Relaxed structures: La6Sn3O2

In La6Sn3O2, every O atom was replaced by N, S or Se. Each began in the structure of La6Sn3O2, and the atoms and the lattice relaxed within its symmetry.

La6Sn3N2 (I4/mmm), relaxed in PBEsol (VASP):
{"group": "I4/mmm", "cell": {"a": 4.914, "c": 26.137}, "sites": [["La", "4e", 0, 0, 0.3046], ["La", "8g", 0, 0.5, 0.0852], ["N", "4e", 0, 0, 0.3931], ["Sn", "2a", 0, 0, 0], ["Sn", "4e", 0, 0, 0.1753]]}

La6Sn3S2 (I4/mmm), unstable to distortion according to a learned potential, relaxed in PBEsol (VASP):
{"group": "I4/mmm", "cell": {"a": 5.256, "c": 26.387}, "sites": [["La", "4e", 0, 0, 0.2922], ["La", "8g", 0, 0.5, 0.0777], ["S", "4e", 0, 0, 0.3955], ["Sn", "2a", 0, 0, 0], ["Sn", "4e", 0, 0, 0.1702]]}

La6Sn3Se2 (I4/mmm), unstable to distortion according to a learned potential, relaxed in PBEsol (VASP):
{"group": "I4/mmm", "cell": {"a": 5.344, "c": 26.801}, "sites": [["La", "4e", 0, 0, 0.2869], ["La", "8g", 0, 0.5, 0.0751], ["Se", "4e", 0, 0, 0.392], ["Sn", "2a", 0, 0, 0], ["Sn", "4e", 0, 0, 0.1681]]}
